Relaxed structures: Hf3N2

Biaxial strain was applied to Hf3N2 in the (0001) plane. Positive strain is tensile. The atoms and the rest of the lattice relaxed, so that the only stress is the imposed one.

Hf3N2 (R-3m), relaxed in LDA (VASP):
{"group": "R-3m", "cell": {"a": 3.167, "c": 22.926}, "sites": [["Hf", "3a", 0, 0, 0], ["Hf", "6c", 0, 0, 0.2213], ["N", "6c", 0, 0, 0.389]]}

Hf3N2 (R-3m), relaxed in rev-vdW-DF2 (CP2K):
{"group": "R-3m", "cell": {"a": 3.203, "c": 23.277}, "sites": [["Hf", "3a", 0, 0, 0], ["Hf", "6c", 0, 0, 0.221], ["N", "6c", 0, 0, 0.3883]]}

Hf3N2 (R-3m), -2% biaxial strain in the (0001) plane, relaxed in r2SCAN (our DFT code):
{"group": "R-3m", "cell": {"a": 3.144, "c": 23.592}, "sites": [["Hf", "3a", 0, 0, 0], ["Hf", "6c", 0, 0, 0.22], ["N", "6c", 0, 0, 0.388]]}

Hf3N2 (R-3m), -2% biaxial strain in the (0001) plane, relaxed in PBEsol (our DFT code):
{"group": "R-3m", "cell": {"a": 3.13, "c": 23.422}, "sites": [["Hf", "3a", 0, 0, 0], ["Hf", "6c", 0, 0, 0.2206], ["N", "6c", 0, 0, 0.3889]]}

Hf3N2 (R-3m), -2% biaxial strain in the (0001) plane, relaxed in rev-vdW-DF2 (CP2K):
{"group": "R-3m", "cell": {"a": 3.139, "c": 23.57}, "sites": [["Hf", "3a", 0, 0, 0], ["Hf", "6c", 0, 0, 0.2205], ["N", "6c", 0, 0, 0.3883]]}

Hf3N2 (R-3m), -1% biaxial strain in the (0001) plane, relaxed in r2SCAN (our DFT code):
{"group": "R-3m", "cell": {"a": 3.176, "c": 23.451}, "sites": [["Hf", "3a", 0, 0, 0], ["Hf", "6c", 0, 0, 0.2202], ["N", "6c", 0, 0, 0.3879]]}

Hf3N2 (R-3m), -1% biaxial strain in the (0001) plane, relaxed in PBEsol (our DFT code):
{"group": "R-3m", "cell": {"a": 3.162, "c": 23.268}, "sites": [["Hf", "3a", 0, 0, 0], ["Hf", "6c", 0, 0, 0.2208], ["N", "6c", 0, 0, 0.3889]]}

Hf3N2 (R-3m), -1% biaxial strain in the (0001) plane, relaxed in rev-vdW-DF2 (CP2K):
{"group": "R-3m", "cell": {"a": 3.171, "c": 23.423}, "sites": [["Hf", "3a", 0, 0, 0], ["Hf", "6c", 0, 0, 0.2208], ["N", "6c", 0, 0, 0.3883]]}

Hf3N2 (R-3m), +1% biaxial strain in the (0001) plane, relaxed in r2SCAN (our DFT code):
{"group": "R-3m", "cell": {"a": 3.24, "c": 23.173}, "sites": [["Hf", "3a", 0, 0, 0], ["Hf", "6c", 0, 0, 0.2206], ["N", "6c", 0, 0, 0.3879]]}

Hf3N2 (R-3m), +1% biaxial strain in the (0001) plane, relaxed in PBEsol (our DFT code):
{"group": "R-3m", "cell": {"a": 3.226, "c": 22.961}, "sites": [["Hf", "3a", 0, 0, 0], ["Hf", "6c", 0, 0, 0.2213], ["N", "6c", 0, 0, 0.3889]]}

Hf3N2 (R-3m), +1% biaxial strain in the (0001) plane, relaxed in rev-vdW-DF2 (CP2K):
{"group": "R-3m", "cell": {"a": 3.235, "c": 23.131}, "sites": [["Hf", "3a", 0, 0, 0], ["Hf", "6c", 0, 0, 0.2212], ["N", "6c", 0, 0, 0.3883]]}

Hf3N2 (R-3m), +2% biaxial strain in the (0001) plane, relaxed in r2SCAN (our DFT code):
{"group": "R-3m", "cell": {"a": 3.272, "c": 23.038}, "sites": [["Hf", "3a", 0, 0, 0], ["Hf", "6c", 0, 0, 0.2209], ["N", "6c", 0, 0, 0.3879]]}

Hf3N2 (R-3m), +2% biaxial strain in the (0001) plane, relaxed in PBEsol (our DFT code):
{"group": "R-3m", "cell": {"a": 3.258, "c": 22.807}, "sites": [["Hf", "3a", 0, 0, 0], ["Hf", "6c", 0, 0, 0.2217], ["N", "6c", 0, 0, 0.389]]}

Hf3N2 (R-3m), +2% biaxial strain in the (0001) plane, relaxed in LDA (VASP):
{"group": "R-3m", "cell": {"a": 3.231, "c": 22.603}, "sites": [["Hf", "3a", 0, 0, 0], ["Hf", "6c", 0, 0, 0.222], ["N", "6c", 0, 0, 0.3891]]}

Hf3N2 (R-3m), +2% biaxial strain in the (0001) plane, relaxed in rev-vdW-DF2 (CP2K):
{"group": "R-3m", "cell": {"a": 3.267, "c": 22.982}, "sites": [["Hf", "3a", 0, 0, 0], ["Hf", "6c", 0, 0, 0.2215], ["N", "6c", 0, 0, 0.3884]]}

Hf3N2 (R-3m), +2% biaxial strain in the (0001) plane, other dimensions held, relaxed in r2SCAN (our DFT code):
{"group": "R-3m", "cell": {"a": 3.272, "c": 23.316}, "sites": [["Hf", "3a", 0, 0, 0], ["Hf", "6c", 0, 0, 0.2209], ["N", "6c", 0, 0, 0.3877]]}

Hf3N2 (R-3m), +2% biaxial strain in the (0001) plane, other dimensions held, relaxed in PBEsol (our DFT code):
{"group": "R-3m", "cell": {"a": 3.258, "c": 23.113}, "sites": [["Hf", "3a", 0, 0, 0], ["Hf", "6c", 0, 0, 0.2217], ["N", "6c", 0, 0, 0.3888]]}

Hf3N2 (R-3m), +2% biaxial strain in the (0001) plane, other dimensions held, relaxed in rev-vdW-DF2 (CP2K):
{"group": "R-3m", "cell": {"a": 3.267, "c": 23.282}, "sites": [["Hf", "3a", 0, 0, 0], ["Hf", "6c", 0, 0, 0.2215], ["N", "6c", 0, 0, 0.3881]]}
